RbK2TlCl4 (P2/m)

The starting structure is a calculated one from the Alexandria database (agm004781664).

The geometry is from r2SCAN (our DFT code, 500 eV cutoff) under symmetry constraints. Values from the hybrid HSE06 (our DFT code), PBEsol (our DFT code) and the machine-learned potential SevenNet-l3i5 follow a separate relaxation.

Computing times, on virtual CPUs of a shared AMD EPYC server
Method | k-points | One run
r2SCAN (our DFT code) | 3×5×3 | 36 s on 1 CPU
PBEsol (our DFT code) | 3×5×3 | 30 s on 1 CPU
rSCAN (GPAW) | 3×5×3 | not given
DD-RSH-CAM (VASP) | 2×3×2 | not given
HSE06 (our DFT code) | 2×4×2 | 60 s on 1 CPU
SevenNet-l3i5 | n/a | under 1 s on 1 CPU
One run is the wall time to compute the 8-atom cell from scratch, at fixed geometry with those k-points, plus any analysis of its bands, orbitals and charges, which differs between methods. One run of DD-RSH-CAM (VASP) leaves out the run for its permittivity. Semilocal runs correct the energies, forces and stresses of HSE06 (our DFT code) for a coarse k-mesh, and a single run's time leaves them out.

Spin-orbit coupling is left out of the properties listed below, though the crystal holds Tl. The HSE06 k-mesh is coarse, which can put its gap about 0.05 eV off.

The crystal is monoclinic (P2/m). Its primitive cell in POSCAR format:
RbK2TlCl4
1.0
7.8211 0 -0.0015
0 4.5203 0
-2.6039 0 7.4397
Cl K Rb Tl
4 2 1 1
Direct
0.2485 0 0.7393
0.7515 0 0.2607
0.2564 0.5 0.2619
0.7436 0.5 0.7381
0 0.5 0.5
0.5 0 0.5
0 0 0
0.5 0.5 0

K has 6 Cl at 3.14 to 3.17 Å; Rb has 6 Cl at 3.26 Å; Tl has 6 Cl at 3.24 Å.

Property | Method and value
Band gap (eV) | r2SCAN gives 4.58, HSE06 gives 5.15, PBEsol gives 4.01
Formation energy (eV/atom) | r2SCAN gives −1.968, HSE06 gives −1.829, PBEsol gives −1.741, SevenNet-l3i5 gives −1.772
Volume per atom (Å³) | r2SCAN gives 32.88, HSE06 gives 33.78, PBEsol gives 31.84, SevenNet-l3i5 gives 34.38
Mean static permittivity | r2SCAN gives 7.8, PBEsol gives 8.7
Bulk modulus (GPa) | HSE06 gives 17, PBEsol gives 19, SevenNet-l3i5 gives 16
Harmonic-mean electron mass (m_e) | r2SCAN gives 0.694, HSE06 gives 0.669, PBEsol gives 0.650

In r2SCAN the gap is nearly direct; the valence edge is mainly Cl p and Tl s. The hybrid DD-RSH-CAM in the program VASP disagrees on the band gap, giving 6.91 eV.

At 0 K, r2SCAN finds no imaginary vibration at the zone centre.